Relaxed structures: RuWO5

In RuWO5, every Ru atom was replaced by Mo, Sn, Ta or Ir. Each began in the structure of RuWO5, and the atoms and the lattice relaxed within its symmetry.

TaWO5 (Amm2), relaxed in PBEsol (VASP):
{"group": "Amm2", "cell": {"a": 3.83, "b": 3.835, "c": 12.871}, "sites": [["O", "2a", 0, 0, 0.3208], ["O", "2a", 0, 0, 0.6861], ["O", "2a", 0, 0, 0.9973], ["O", "2b", 0.5, 0, 0.1503], ["O", "2b", 0.5, 0, 0.8504], ["Ta", "2a", 0, 0, 0.1441], ["W", "2a", 0, 0, 0.851]]}
